Relaxed structures: GeTiO4

In GeTiO4, one Ti atom in 4 was replaced by Sc or Nb. All runs used one cell of 24 atoms, in which the atoms and the lattice relaxed.

Sc substituting for Ti in GeTiO4 (P-421m), 1 in 4, relaxed in r2SCAN (VASP):
24
Lattice="-4.4988 4.4988 0 -4.5474 -4.5474 0 4.5231 0.0243 5.9475" pbc="T T T"
Ti -4.535 -2.286 0.71
O -3.142 -3.679 0.788
O -5.928 -0.893 0.788
Ti -4.511 2.237 0.752
O -1.362 -0.912 0.919
O -3.161 0.887 0.919
O -3.626 -1.377 2.242
Ge -6.785 -0.036 2.247
O -0.897 1.352 2.242
Ge -2.262 -0.012 2.272
O -5.416 1.332 2.281
O -3.606 3.142 2.281
O 1.34 0.933 3.593
O -1.316 3.59 3.593
Ge -0.012 -2.262 3.699
O -1.372 -0.901 3.701
O -3.151 0.877 3.701
Ge 0.012 2.262 3.653
O -0.849 -3.098 5.148
O -3.669 -1.42 5.139
O 0.825 -1.425 5.148
O -0.854 1.395 5.139
Ti -2.262 -0.012 5.199
Sc 2.262 0.012 5.217

Sc substituting for Ti in GeTiO4 (P-421m), 1 in 4, relaxed in PBE (Quantum ESPRESSO):
24
Lattice="-4.5505 4.5505 0 -4.6008 -4.6008 0 4.5756 0.0251 5.9925" pbc="T T T"
Ti -4.588 -2.313 0.713
O -3.179 -3.722 0.783
O -5.998 -0.903 0.783
Ti -4.563 2.263 0.758
O -1.379 -0.922 0.913
O -3.197 0.897 0.913
O -3.674 -1.399 2.247
O -0.901 1.374 2.247
Ge -6.863 -0.038 2.261
Ge -2.288 -0.013 2.282
O -5.472 1.354 2.29
O -3.654 3.172 2.29
O 1.362 0.938 3.632
O -1.337 3.638 3.632
Ge -0.013 -2.288 3.733
O -1.394 -0.906 3.739
O -3.181 0.881 3.739
Ge 0.013 2.288 3.684
O -0.861 -3.136 5.198
O -3.712 -1.437 5.189
O 0.836 -1.439 5.198
Ti -2.288 -0.013 5.24
O -0.863 1.412 5.189
Sc 2.288 0.013 5.257

Nb substituting for Ti in GeTiO4 (P-421m), 1 in 4, spin-polarized, relaxed in r2SCAN (VASP):
24
Lattice="-4.5019 4.5019 0 -4.5163 -4.5163 0 4.5091 0.0072 5.9598" pbc="T T T"
Ti -4.506 2.247 0.746
O -3.129 -3.646 0.78
Ti -4.513 -2.262 0.794
O -5.897 -0.878 0.78
O -1.387 -0.871 0.861
O -3.122 0.864 0.861
Ge -6.764 -0.011 2.218
O -3.62 -1.369 2.268
Ge -2.255 -0.004 2.307
O -5.401 1.352 2.259
O -0.889 1.362 2.268
O -3.61 3.142 2.259
O 1.358 0.9 3.645
O -1.351 3.609 3.645
Ge -0.004 -2.255 3.676
O -1.358 -0.9 3.709
O -3.151 0.893 3.709
Ge 0.004 2.255 3.699
O -0.86 -3.111 5.145
O 0.853 -1.398 5.145
O -3.649 -1.399 5.156
Ti -2.255 -0.004 5.21
Nb 2.255 0.004 5.221
O -0.86 1.391 5.156

Nb substituting for Ti in GeTiO4 (P-421m), 1 in 4, spin-polarized, relaxed in PBE (Quantum ESPRESSO):
24
Lattice="-4.5697 4.5697 0 -4.5684 -4.5684 0 4.569 -0.0007 5.9999" pbc="T T T"
Ti -4.569 2.285 0.749
O -3.165 -3.688 0.776
Ti -4.569 -2.284 0.8
O -5.972 -0.88 0.776
O -1.407 -0.877 0.835
O -3.162 0.878 0.835
Ge -6.854 0.001 2.22
O -3.672 -1.387 2.278
Ge -2.285 0 2.321
O -5.468 1.386 2.264
O -0.897 1.388 2.278
O -3.67 3.184 2.264
Ge 0 -2.285 3.707
O -1.382 -0.903 3.742
O -3.188 0.903 3.742
O 1.383 0.901 3.694
Ge 0 2.285 3.735
O -1.384 3.668 3.694
O -0.87 -3.154 5.188
O -3.696 -1.411 5.205
O 0.87 -1.415 5.188
Ti -2.285 0 5.248
O -0.873 1.412 5.205
Nb 2.285 0 5.255
